HfZrAuZn (P4mm)

HfZrAuZn was built from HfZrPdZn (P4mm) by replacing Pd by Au.

Method
The geometry is from r2SCAN (our DFT code, 500 eV cutoff) under symmetry constraints. Values from PBEsol (our DFT code) follow a separate relaxation.

Computing times, on virtual CPUs of a shared AMD EPYC server
Method | k-points | One run
r2SCAN (our DFT code) | 12×12×6 | 74 s on 1 CPU
r2SCAN (VASP) | 12×12×6 | not given
PBEsol (our DFT code) | 12×12×6 | 46 s on 1 CPU
SCAN+rVV10 (VASP) | 12×12×6 | not given
r2SCAN+SOC (our DFT code) | 12×12×6 | 2.2 min on 1 CPU
HSE06 (our DFT code) | 10×10×5 | 63 s on 4 CPUs
One run is the wall time to compute the 4-atom cell from scratch, at fixed geometry with those k-points, plus any analysis of its bands, orbitals and charges, which differs between methods.

The plasma energy is the unscreened one, from the bands' slopes on the Fermi surface, which was sampled on a fine grid of its own, and not on the k-mesh. It is not the plasmon's energy, which is shifted by transitions between bands. Among metals that have been measured, Drude fits to optical data mostly come within 10% of such values for simple and noble metals. They are up to about 40% lower for transition metals and their compounds, and lower still for strongly correlated ones. The mean over directions is a root mean square. Spin-orbit coupling can matter with Au and Hf: in tests on metals with 5d elements, it lowered the plasma energy by 5% typically and 17% at most. The product ρλ of resistivity and mean free path follows from the Fermi surface alone, which was sampled on a fine grid of its own, and not on the k-mesh. It assumes one mean free path λ for all electrons, and gives neither ρ nor λ by itself. The smaller it is, the less resistivity a thin film's or wire's surfaces add. As a guide to real films it is rough: among metals that have been measured, fits to resistivity against thickness match it for some, and are larger for most, at times tenfold. The mean over directions is a harmonic one, and can be far from the value in any one direction: here the values in the basal plane and along c differ by a factor of up to 1.5. Spin-orbit coupling can matter with Au and Hf: in tests on W and Pt, it raised ρλ by 10 to 25%.

Properties
Property | Method and value
Formation energy (eV/atom) | r2SCAN gives −0.363, PBEsol gives −0.360
Volume per atom (Å³) | r2SCAN gives 18.91, PBEsol gives 18.42
Drude plasma energy (mean over directions), in eV | r2SCAN gives 3.38, PBEsol gives 3.50
Resistivity times mean free path, ρλ (mean over directions), in 10⁻¹⁶ Ω m² | r2SCAN gives 14.0, PBEsol gives 14.1

It has no band gap in r2SCAN, and the states at the Fermi level are mainly Zr d and Hf d. It has none in HSE06 either.

Stability
At 0 K, PBEsol finds an imaginary vibration in a supercell of 128 atoms, which may only come from too few k-points.

Structure
The crystal is tetragonal (P4mm). Its primitive cell in POSCAR format:
HfZrAuZn
1.0
3.3601 0 0
0 3.3601 0
0 0 6.7008
Zn Zr Au Hf
1 1 1 1
Direct
0.5 0.5 0.2436
0 0 0.4891
0.5 0.5 0.7749
0 0 0.0065